Tetragonal TiHfGa6 from first principles

TiHfGa6 was built from ScHfGa6 (P4/mmm) by replacing Sc by Ti.

The geometry is from r2SCAN (our DFT code, 500 eV cutoff) under symmetry constraints. Values from the hybrid HSE06 (our DFT code) and PBEsol (our DFT code) follow a separate relaxation.

Computing times, on virtual CPUs of a shared AMD EPYC server
Method | k-points | One run
r2SCAN (our DFT code) | 9×9×5 | 62 s on 1 CPU
PBEsol (our DFT code) | 9×9×5 | 30 s on 1 CPU
MS2 (GPAW) | 9×9×5 | not given
HSE06 (our DFT code) | 7×7×4 | 51 s on 4 CPUs
PBEsol+DMFT (w2dynamics) | 8×8×4 | not given
One run is the wall time to compute the 8-atom cell from scratch, at fixed geometry with those k-points, plus any analysis of its bands, orbitals and charges, which differs between methods. DMFT's k-points and times are for primitive cells, which can have fewer atoms, and one run covers its bands and all the iterations of its loop.

The resistivity is only the part that phonons cause in a perfect, ordered crystal, by the Boltzmann equation with harmonic phonons and no thermal expansion. In tests, half of 74 compounds measured 1.1 to 2 times r2SCAN's value, or 1.2 to 2.1 times PBEsol's, in part from their defects. A quarter measured more, carbides often several times as much, and a few about a third less than was computed. Spin-orbit coupling is left out, and can matter with Hf: in tests with Ta, W, Re, Ir and Pt, leaving it out put the resistivity 4 to 36% low. The mean over directions is the inverse of the mean conductivity, and is near a polycrystal's value. HSE06 tends to make a metal's bands too wide and its moments too large, so a GGA is often nearer to measurement.

Formation energy (eV/atom): r2SCAN gives −0.344, HSE06 gives −0.363, PBEsol gives −0.383
Volume per atom (Å³): r2SCAN gives 16.10, HSE06 gives 16.32, PBEsol gives 15.88
Resistivity from phonons at 300 K (mean over directions), in μΩ cm: r2SCAN gives 19.6, PBEsol gives 18.0
Bulk modulus (GPa): PBEsol gives 107

It has no band gap in r2SCAN, and the states at the Fermi level are mainly Ti d and Ga p. It has none in HSE06 either. Dynamical mean-field theory (PBEsol+DMFT in w2dynamics; U = 3.7 eV and J = 0.57 eV on Ti d) describes the paramagnet at 600 K. Such results depend on U and J. The paramagnet is a Fermi liquid. It has a mass enhancement of 1.1 and no large unscreened d moment.

At 0 K, r2SCAN finds no imaginary vibration in a supercell of 144 atoms.

data_TiHfGa6
_symmetry_space_group_name_H-M 'P4/mmm'
_symmetry_Int_Tables_number 123
_cell_length_a 4.008
_cell_length_b 4.008
_cell_length_c 8.02
_cell_angle_alpha 90
_cell_angle_beta 90
_cell_angle_gamma 90
loop_
_atom_site_label
_atom_site_fract_x
_atom_site_fract_y
_atom_site_fract_z
Ti1 0 0 0
Ga1 0.5 0.5 0
Ga2 0.5 0.5 0.5
Ga3 0 0.5 0.2422
Hf1 0 0 0.5